Relaxed structures: Mg2ZnO3

One point defect at a time was put into Mg2ZnO3: O vacancy (site 1 of 3); Zn vacancy; Mg interstitial. The perfect cell has 24 atoms. Its lattice was held, and the atoms relaxed.

Mg2ZnO3 (Ama2), relaxed in r2SCAN:
{"group": "Ama2", "cell": {"a": 5.587, "b": 7.895, "c": 7.855}, "sites": [["Mg", "4a", 0, 0, 0.5014], ["Mg", "4b", 0.25, 0.1259, 0.1244], ["O", "4a", 0, 0, 0.0019], ["O", "4b", 0.25, 0.123, 0.3747], ["O", "4b", 0.25, 0.374, 0.1231], ["Zn", "4b", 0.25, 0.3743, 0.3745]]}

Mg2ZnO3 (Ama2), relaxed in PBEsol:
{"group": "Ama2", "cell": {"a": 5.602, "b": 7.909, "c": 7.855}, "sites": [["Mg", "4a", 0, 0, 0.502], ["Mg", "4b", 0.25, 0.126, 0.124], ["O", "4a", 0, 0, 0.001], ["O", "4b", 0.25, 0.1234, 0.3751], ["O", "4b", 0.25, 0.3741, 0.1235], ["Zn", "4b", 0.25, 0.3742, 0.3745]]}

A neutral O vacancy (site 1 of 3) in Mg2ZnO3 (Ama2), 24-atom cell, relaxed in r2SCAN:
23
Lattice="0 0 -7.8554 -5.5868 3.9477 -3.9277 5.5868 3.9477 -3.9277" pbc="T T T"
O 2.852 3.983 -11.782
O 0 3.948 -11.749
Mg 1.419 4.963 -10.79
O 1.37 6.91 -10.818
O 4.166 2.979 -8.864
O -4.166 4.917 -8.864
O -1.361 2.902 -8.816
O 1.361 4.994 -8.816
Zn 1.109 7.018 -8.834
Mg -2.789 3.882 -7.851
Mg 2.789 4.013 -7.851
Mg 0 3.948 -7.85
Mg 1.464 1.05 -6.884
O 1.417 2.985 -6.883
O -1.417 4.91 -6.883
Mg -1.464 6.846 -6.884
Zn 1.423 2.981 -4.902
Zn -1.423 4.914 -4.902
Mg 0 0 -3.946
O -2.852 3.913 -3.927
O -1.37 0.986 -2.962
Mg -1.419 2.932 -2.935
Zn -1.109 0.877 -0.979

A neutral O vacancy (site 1 of 3) in Mg2ZnO3 (Ama2), 24-atom cell, relaxed in PBEsol:
23
Lattice="0 0 -7.855 -5.6025 3.9545 -3.9275 5.6025 3.9545 -3.9275" pbc="T T T"
O 0 3.954 -11.757
O 2.861 3.988 -11.79
Mg 1.423 4.97 -10.793
O 1.374 6.922 -10.812
O 4.179 2.981 -8.86
O -4.179 4.928 -8.86
O -1.366 2.906 -8.813
O 1.366 5.003 -8.813
Zn 1.124 7.023 -8.835
Mg -2.797 3.894 -7.846
Mg 0 3.954 -7.845
Mg 2.797 4.015 -7.846
Mg 1.458 1.048 -6.888
O 1.419 2.988 -6.88
O -1.419 4.921 -6.88
Mg -1.458 6.861 -6.888
Zn 1.427 2.983 -4.902
Zn -1.427 4.926 -4.902
Mg 0 0 -3.941
O -2.861 3.921 -3.935
O -1.374 0.987 -2.957
Mg -1.423 2.939 -2.938
Zn -1.124 0.886 -0.98

A neutral Zn vacancy in Mg2ZnO3 (Ama2), 24-atom cell, spin-polarized, relaxed in r2SCAN:
23
Lattice="0 0 -7.8554 -5.5868 3.9477 -3.9277 5.5868 3.9477 -3.9277" pbc="T T T"
O -2.795 3.993 -11.821
O 0.001 3.993 -11.821
Mg 1.393 4.94 -10.787
O 1.411 6.895 -10.802
O -1.397 3.203 -8.956
O 4.19 2.961 -8.805
O -4.188 4.923 -8.829
O 1.395 4.923 -8.829
Zn 1.382 6.898 -8.844
Mg -5.57 3.948 -7.83
Mg 2.777 3.948 -7.83
Mg -2.805 3.952 -7.842
Mg 0.012 3.952 -7.842
O 0.112 7.703 -7.689
Mg 1.4 0.992 -6.859
O 1.383 2.948 -6.874
O -1.397 4.911 -6.868
Mg -1.397 6.882 -6.869
Zn 1.411 2.95 -4.916
Zn -1.397 4.953 -4.928
O 2.682 3.755 -3.761
O -1.397 1.094 -3.162
Mg -1.397 2.982 -2.993

A neutral Zn vacancy in Mg2ZnO3 (Ama2), 24-atom cell, spin-polarized, relaxed in PBEsol (doubtful):
23
Lattice="0 0 -7.855 -5.6025 3.9545 -3.9275 5.6025 3.9545 -3.9275" pbc="T T T"
Zn -1.401 4.963 -12.783
O -1.401 6.913 -12.736
Mg -4.185 4.944 -10.79
Mg 1.383 4.944 -10.79
O -1.401 3.239 -8.95
O -4.202 4.936 -8.827
O 1.401 4.936 -8.827
Zn 1.389 6.905 -8.845
Mg -5.589 3.958 -7.826
Mg -2.806 3.968 -7.84
Mg 0.005 3.968 -7.84
Mg 2.788 3.958 -7.826
O 0.138 7.7 -7.685
O -4.183 2.954 -6.87
O 1.382 2.954 -6.87
O -1.401 4.933 -6.856
Mg -1.401 6.907 -6.881
Zn 1.412 2.951 -4.918
O -2.792 3.995 -3.98
O -0.01 3.995 -3.98
O 2.663 3.745 -3.757
O -1.401 1.083 -3.166
Mg -1.401 2.969 -2.98

A neutral Mg interstitial in Mg2ZnO3 (Ama2), 24-atom cell, relaxed in r2SCAN:
25
Lattice="0 0 -7.8554 -5.5868 3.9477 -3.9277 5.5868 3.9477 -3.9277" pbc="T T T"
Mg 1.397 4.974 -10.917
O -1.407 3.023 -8.962
O 4.2 3.023 -8.962
O 1.397 4.982 -8.947
Mg -2.796 3.984 -7.972
Mg 0.005 3.987 -7.968
Mg 2.788 3.987 -7.968
Mg 1.397 1.031 -6.986
O -4.19 2.98 -7.016
O 1.397 3.005 -6.983
O -1.387 4.983 -7.016
O 1.397 1.021 -5.031
Zn -4.19 3.001 -5.033
Mg 1.397 3.001 -5.025
Zn -1.397 4.987 -5.034
O -0.001 3.998 -4.056
O 2.795 3.998 -4.056
Mg 0.003 0.036 -4.044
O -2.792 3.986 -4.02
O -1.406 1.035 -3.089
Mg -1.389 2.999 -3.073
Mg 4.182 2.999 -3.073
Zn 1.397 1.918 -2.026
Zn -1.396 1.039 -1.107
O -0.001 0.038 -0.093

A neutral Mg interstitial in Mg2ZnO3 (Ama2), 24-atom cell, relaxed in PBEsol:
25
Lattice="0 0 -7.855 -5.6025 3.9545 -3.9275 5.6025 3.9545 -3.9275" pbc="T T T"
Mg 1.401 4.983 -10.914
O -1.41 3.024 -8.958
O 4.212 3.024 -8.958
O 1.401 4.997 -8.94
Mg -2.805 3.991 -7.966
Mg 0.006 3.992 -7.967
Mg 2.795 3.992 -7.967
Mg 1.401 1.032 -6.993
O -4.202 2.986 -7.012
O 1.401 3.007 -6.985
O -1.392 4.989 -7.013
O 1.401 1.022 -5.03
Zn -4.202 3.011 -5.037
Mg 1.401 3.005 -5.023
Zn -1.407 4.996 -5.034
O -0.003 4.009 -4.058
O 2.804 4.009 -4.058
Mg 0.003 0.036 -4.039
O -2.799 3.99 -4.028
O -1.409 1.035 -3.085
Mg -1.39 3.002 -3.074
Mg 4.191 3.002 -3.074
Zn 1.401 1.926 -2.029
Zn -1.394 1.042 -1.106
O -0.002 0.036 -0.1
